Relaxed structures: Hf3Zr2S8Te2

One point defect at a time was put into Hf3Zr2S8Te2: S vacancy (site 1 of 4); S-on-Te antisite; Zr-on-Hf antisite (site 2 of 2). The perfect cell has 45 atoms. Its lattice was held, and the atoms relaxed.

A neutral S vacancy (site 1 of 4) in Hf3Zr2S8Te2 (P-3m1), 45-atom cell, relaxed in r2SCAN+D3(BJ):
{"group": "P31m", "cell": {"a": 6.406, "c": 30.476}, "sites": [["Hf", "3c", 0, 0.6666, 0.5965], ["Hf", "3c", 0, 0.6667, 0.405], ["Hf", "3c", 0, 0.6667, 0.9994], ["S", "1a", 0, 0, 0.0455], ["S", "1a", 0, 0, 0.4511], ["S", "1a", 0, 0, 0.6428], ["S", "2b", "1/3", "2/3", 0.0455], ["S", "2b", "1/3", "2/3", 0.4511], ["S", "2b", "1/3", "2/3", 0.6431], ["S", "2b", "1/3", "2/3", 0.8567], ["S", "3c", 0, 0.3325, 0.9531], ["S", "3c", 0, "1/3", 0.3587], ["S", "3c", 0, 0.3333, 0.1441], ["S", "3c", 0, 0.3334, 0.5505], ["Te", "1a", 0, 0, 0.2527], ["Te", "2b", "1/3", "2/3", 0.2527], ["Te", "3c", 0, 0.3193, 0.7467], ["Zr", "3c", 0, 0.6321, 0.8085], ["Zr", "3c", 0, 0.6667, 0.1885]]}

A neutral S vacancy (site 1 of 4) in Hf3Zr2S8Te2 (P-3m1), 45-atom cell, relaxed in rVV10:
{"group": "P31m", "cell": {"a": 6.464, "c": 30.417}, "sites": [["Hf", "3c", 0, 0.6665, 0.5963], ["Hf", "3c", 0, "2/3", 0.4053], ["Hf", "3c", 0, 0.6667, 0.9993], ["S", "1a", 0, 0, 0.0462], ["S", "1a", 0, 0, 0.4522], ["S", "1a", 0, 0, 0.6435], ["S", "2b", "1/3", "2/3", 0.0461], ["S", "2b", "1/3", "2/3", 0.4522], ["S", "2b", "1/3", "2/3", 0.6439], ["S", "2b", "1/3", "2/3", 0.8579], ["S", "3c", 0, 0.3324, 0.9521], ["S", "3c", 0, "1/3", 0.3582], ["S", "3c", 0, 0.3333, 0.1431], ["S", "3c", 0, 0.3335, 0.5496], ["Te", "1a", 0, 0, 0.2536], ["Te", "2b", "1/3", "2/3", 0.2536], ["Te", "3c", 0, 0.3191, 0.7458], ["Zr", "3c", 0, 0.6306, 0.8089], ["Zr", "3c", 0, 0.6667, 0.188]]}

A neutral S-on-Te antisite in Hf3Zr2S8Te2 (P-3m1), 45-atom cell, relaxed in r2SCAN+D3(BJ):
{"group": "P31m", "cell": {"a": 6.406, "c": 30.476}, "sites": [["Hf", "3c", 0, 0.3333, 0.9991], ["Hf", "3c", 0, "1/3", 0.4048], ["Hf", "3c", 0, 0.3334, 0.5966], ["S", "1a", 0, 0, 0.1438], ["S", "1a", 0, 0, 0.3585], ["S", "1a", 0, 0, 0.5504], ["S", "1a", 0, 0, 0.7613], ["S", "1a", 0, 0, 0.953], ["S", "2b", "1/3", "2/3", 0.1438], ["S", "2b", "1/3", "2/3", 0.3585], ["S", "2b", "1/3", "2/3", 0.5504], ["S", "2b", "1/3", "2/3", 0.9531], ["S", "3c", 0, 0.6604, 0.8543], ["S", "3c", 0, 0.6667, 0.4509], ["S", "3c", 0, 0.6667, 0.0453], ["S", "3c", 0, 0.6672, 0.6427], ["Te", "2b", "1/3", "2/3", 0.7455], ["Te", "3c", 0, 0.6667, 0.2524], ["Zr", "3c", 0, 0.3264, 0.8091], ["Zr", "3c", 0, "1/3", 0.1882]]}

A neutral S-on-Te antisite in Hf3Zr2S8Te2 (P-3m1), 45-atom cell, relaxed in rVV10:
{"group": "P31m", "cell": {"a": 6.464, "c": 30.417}, "sites": [["Hf", "3c", 0, 0.3333, 0.9989], ["Hf", "3c", 0, "1/3", 0.4052], ["Hf", "3c", 0, 0.3334, 0.5965], ["S", "1a", 0, 0, 0.143], ["S", "1a", 0, 0, 0.3581], ["S", "1a", 0, 0, 0.5496], ["S", "1a", 0, 0, 0.7606], ["S", "1a", 0, 0, 0.9521], ["S", "2b", "1/3", "2/3", 0.143], ["S", "2b", "1/3", "2/3", 0.3581], ["S", "2b", "1/3", "2/3", 0.5496], ["S", "2b", "1/3", "2/3", 0.9521], ["S", "3c", 0, 0.6603, 0.855], ["S", "3c", 0, 0.6667, 0.452], ["S", "3c", 0, 0.6667, 0.0459], ["S", "3c", 0, 0.6673, 0.6435], ["Te", "2b", "1/3", "2/3", 0.7444], ["Te", "3c", 0, 0.6667, 0.2534], ["Zr", "3c", 0, 0.3261, 0.8093], ["Zr", "3c", 0, 0.3333, 0.1878]]}

A neutral Zr-on-Hf antisite (site 2 of 2) in Hf3Zr2S8Te2 (P-3m1), 45-atom cell, relaxed in r2SCAN+D3(BJ):
{"group": "P31m", "cell": {"a": 6.406, "c": 30.476}, "sites": [["Hf", "1a", 0, 0, 0.4046], ["Hf", "1a", 0, 0, 0], ["Hf", "2b", "1/3", "2/3", 0.4046], ["Hf", "2b", "1/3", "2/3", 0.5956], ["Hf", "2b", "1/3", "2/3", 0], ["S", "3c", 0, 0.3333, 0.4506], ["S", "3c", 0, 0.3333, 0.0461], ["S", "3c", 0, 0.3334, 0.8557], ["S", "3c", 0, 0.3362, 0.6422], ["S", "3c", 0, 0.6637, 0.5493], ["S", "3c", 0, 0.6666, 0.3583], ["S", "3c", 0, 0.6667, 0.1442], ["S", "3c", 0, "2/3", 0.9539], ["Te", "3c", 0, "1/3", 0.2527], ["Te", "3c", 0, 0.6667, 0.7472], ["Zr", "1a", 0, 0, 0.1885], ["Zr", "1a", 0, 0, 0.5956], ["Zr", "1a", 0, 0, 0.8114], ["Zr", "2b", "1/3", "2/3", 0.1885], ["Zr", "2b", "1/3", "2/3", 0.8113]]}

A neutral Zr-on-Hf antisite (site 2 of 2) in Hf3Zr2S8Te2 (P-3m1), 45-atom cell, relaxed in rVV10:
{"group": "P31m", "cell": {"a": 6.464, "c": 30.417}, "sites": [["Hf", "1a", 0, 0, 0.4048], ["Hf", "1a", 0, 0, 0.9999], ["Hf", "2b", "1/3", "2/3", 0.4048], ["Hf", "2b", "1/3", "2/3", 0.5954], ["Hf", "2b", "1/3", "2/3", 0.9999], ["S", "3c", 0, 0.3333, 0.4516], ["S", "3c", 0, 0.3333, 0.0468], ["S", "3c", 0, 0.3334, 0.8566], ["S", "3c", 0, 0.3359, 0.6428], ["S", "3c", 0, 0.664, 0.5484], ["S", "3c", 0, 0.6667, 0.3577], ["S", "3c", 0, 0.6667, 0.1433], ["S", "3c", 0, "2/3", 0.953], ["Te", "3c", 0, "1/3", 0.2537], ["Te", "3c", 0, 0.6667, 0.7462], ["Zr", "1a", 0, 0, 0.1881], ["Zr", "1a", 0, 0, 0.5954], ["Zr", "1a", 0, 0, 0.8118], ["Zr", "2b", "1/3", "2/3", 0.1881], ["Zr", "2b", "1/3", "2/3", 0.8117]]}
